Relaxed structures: Zn3S2Se

In Zn3S2Se, every Zn atom was replaced by Mg, Cd or Hg. Each began in the structure of Zn3S2Se, and the atoms and the lattice relaxed within its symmetry.

Hg3S2Se (P3m1), relaxed in PBEsol (VASP):
{"group": "P3m1", "cell": {"a": 4.221, "c": 20.736}, "sites": [["Hg", "1a", 0, 0, 0.3311], ["Hg", "1a", 0, 0, 0.6691], ["Hg", "1b", "1/3", "2/3", 0.1692], ["Hg", "1b", "1/3", "2/3", 0.8303], ["Hg", "1c", "2/3", "1/3", 0.0072], ["Hg", "1c", "2/3", "1/3", 0.4924], ["S", "1a", 0, 0, 0.2078], ["S", "1b", "1/3", "2/3", 0.0457], ["S", "1b", "1/3", "2/3", 0.7079], ["S", "1c", "2/3", "1/3", 0.3699], ["Se", "1a", 0, 0, 0.5408], ["Se", "1c", "2/3", "1/3", 0.8786]]}
